Relaxed structures: MgPt4PdSb

Biaxial strain was applied to MgPt4PdSb in the (001) plane. Positive strain is tensile. Indices refer to the conventional cell of the ordered crystal (P4/mmm). The atoms and the rest of the lattice relaxed, so that the only stress is the imposed one.

MgPt4PdSb (P4/mmm), relaxed in PBEsol (Quantum ESPRESSO):
{"group": "P4/mmm", "cell": {"a": 3.926, "c": 7.546}, "sites": [["Mg", "1a", 0, 0, 0], ["Pd", "1c", 0.5, 0.5, 0], ["Pt", "4i", 0, 0.5, 0.2602], ["Sb", "1d", 0.5, 0.5, 0.5]]}

MgPt4PdSb (P4/mmm), -1.5% biaxial strain in the (001) plane, relaxed in r2SCAN (VASP):
{"group": "P4/mmm", "cell": {"a": 3.903, "c": 7.681}, "sites": [["Mg", "1a", 0, 0, 0], ["Pd", "1c", 0.5, 0.5, 0], ["Pt", "4i", 0, 0.5, 0.2606], ["Sb", "1d", 0.5, 0.5, 0.5]]}

MgPt4PdSb (P4/mmm), -1.5% biaxial strain in the (001) plane, relaxed in PBEsol (Quantum ESPRESSO):
{"group": "P4/mmm", "cell": {"a": 3.867, "c": 7.685}, "sites": [["Mg", "1a", 0, 0, 0], ["Pd", "1c", 0.5, 0.5, 0], ["Pt", "4i", 0, 0.5, 0.2597], ["Sb", "1d", 0.5, 0.5, 0.5]]}

MgPt4PdSb (P4/mmm), -0.75% biaxial strain in the (001) plane, relaxed in r2SCAN (VASP):
{"group": "P4/mmm", "cell": {"a": 3.933, "c": 7.611}, "sites": [["Mg", "1a", 0, 0, 0], ["Pd", "1c", 0.5, 0.5, 0], ["Pt", "4i", 0, 0.5, 0.2608], ["Sb", "1d", 0.5, 0.5, 0.5]]}

MgPt4PdSb (P4/mmm), -0.75% biaxial strain in the (001) plane, relaxed in PBEsol (Quantum ESPRESSO):
{"group": "P4/mmm", "cell": {"a": 3.896, "c": 7.618}, "sites": [["Mg", "1a", 0, 0, 0], ["Pd", "1c", 0.5, 0.5, 0], ["Pt", "4i", 0, 0.5, 0.2599], ["Sb", "1d", 0.5, 0.5, 0.5]]}

MgPt4PdSb (P4/mmm), +0.75% biaxial strain in the (001) plane, relaxed in r2SCAN (VASP):
{"group": "P4/mmm", "cell": {"a": 3.993, "c": 7.472}, "sites": [["Mg", "1a", 0, 0, 0], ["Pd", "1c", 0.5, 0.5, 0], ["Pt", "4i", 0, 0.5, 0.2613], ["Sb", "1d", 0.5, 0.5, 0.5]]}

MgPt4PdSb (P4/mmm), +0.75% biaxial strain in the (001) plane, relaxed in PBEsol (Quantum ESPRESSO):
{"group": "P4/mmm", "cell": {"a": 3.955, "c": 7.474}, "sites": [["Mg", "1a", 0, 0, 0], ["Pd", "1c", 0.5, 0.5, 0], ["Pt", "4i", 0, 0.5, 0.2605], ["Sb", "1d", 0.5, 0.5, 0.5]]}

MgPt4PdSb (P4/mmm), +1.5% biaxial strain in the (001) plane, relaxed in r2SCAN (VASP):
{"group": "P4/mmm", "cell": {"a": 4.022, "c": 7.404}, "sites": [["Mg", "1a", 0, 0, 0], ["Pd", "1c", 0.5, 0.5, 0], ["Pt", "4i", 0, 0.5, 0.2614], ["Sb", "1d", 0.5, 0.5, 0.5]]}

MgPt4PdSb (P4/mmm), +1.5% biaxial strain in the (001) plane, relaxed in PBEsol (Quantum ESPRESSO):
{"group": "P4/mmm", "cell": {"a": 3.985, "c": 7.405}, "sites": [["Mg", "1a", 0, 0, 0], ["Pd", "1c", 0.5, 0.5, 0], ["Pt", "4i", 0, 0.5, 0.2607], ["Sb", "1d", 0.5, 0.5, 0.5]]}

MgPt4PdSb (P4/mmm), +1.5% biaxial strain in the (001) plane, other dimensions held, relaxed in r2SCAN (VASP):
{"group": "P4/mmm", "cell": {"a": 4.022, "c": 7.539}, "sites": [["Mg", "1a", 0, 0, 0], ["Pd", "1c", 0.5, 0.5, 0], ["Pt", "4i", 0, 0.5, 0.2612], ["Sb", "1d", 0.5, 0.5, 0.5]]}

MgPt4PdSb (P4/mmm), +1.5% biaxial strain in the (001) plane, other dimensions held, relaxed in PBEsol (Quantum ESPRESSO):
{"group": "P4/mmm", "cell": {"a": 3.985, "c": 7.546}, "sites": [["Mg", "1a", 0, 0, 0], ["Pd", "1c", 0.5, 0.5, 0], ["Pt", "4i", 0, 0.5, 0.2605], ["Sb", "1d", 0.5, 0.5, 0.5]]}
